Relaxed structures: Ge3N4

A uniaxial stress strained Ge3N4 along [0001]. Positive strain is tensile. The atoms and the rest of the lattice relaxed, so that the only stress is the imposed one.

Ge3N4 (P63/m), +0.8% uniaxial strain along [0001], relaxed in PBE (VASP):
{"group": "P6_3/m", "cell": {"a": 8.109, "c": 3.136}, "sites": [["Ge", "6h", 0.1709, 0.4058, 0.75], ["N", "2d", "1/3", "2/3", 0.75], ["N", "6h", 0.0283, 0.3304, 0.25]]}

Ge3N4 (P63/m), +1.6% uniaxial strain along [0001], relaxed in PBE (VASP):
{"group": "P6_3/m", "cell": {"a": 8.097, "c": 3.161}, "sites": [["Ge", "6h", 0.1709, 0.4054, 0.75], ["N", "2d", "1/3", "2/3", 0.75], ["N", "6h", 0.0292, 0.3304, 0.25]]}

Ge3N4 (P63/m), +2.4% uniaxial strain along [0001], relaxed in PBE (VASP):
{"group": "P6_3/m", "cell": {"a": 8.084, "c": 3.186}, "sites": [["Ge", "6h", 0.1709, 0.4049, 0.75], ["N", "2d", "1/3", "2/3", 0.75], ["N", "6h", 0.03, 0.3303, 0.25]]}

Ge3N4 (P63/m), +2.4% uniaxial strain along [0001], other dimensions held, relaxed in PBE (VASP):
{"group": "P6_3/m", "cell": {"a": 8.122, "c": 3.186}, "sites": [["Ge", "6h", 0.1718, 0.4051, 0.75], ["N", "2d", "1/3", "2/3", 0.75], ["N", "6h", 0.0305, 0.3306, 0.25]]}
